Relaxed structures: HfSiO4

In HfSiO4, one Si atom in 4 was replaced by B or Ga. All runs used one cell of 24 atoms, in which the atoms and the lattice relaxed.

B substituting for Si in HfSiO4 (F-43m), 1 in 4, spin-polarized, relaxed in PBE (VASP):
{"group": "P-43m", "cell": {"a": 8.143}, "sites": [["B", "1b", 0.5, 0.5, 0.5], ["Hf", "4e", 0.258, 0.258, 0.258], ["O", "4e", 0.3958, 0.3958, 0.3958], ["O", "12i", 0.1172, 0.1172, 0.3876], ["Si", "3d", 0, 0, 0.5]]}

Ga substituting for Si in HfSiO4 (F-43m), 1 in 4, spin-polarized, relaxed in PBE (VASP):
{"group": "P-43m", "cell": {"a": 8.362}, "sites": [["Ga", "1b", 0.5, 0.5, 0.5], ["Hf", "4e", 0.2432, 0.2432, 0.2432], ["O", "4e", 0.3738, 0.3738, 0.3738], ["O", "12i", 0.1115, 0.1115, 0.3846], ["Si", "3d", 0, 0, 0.5]]}
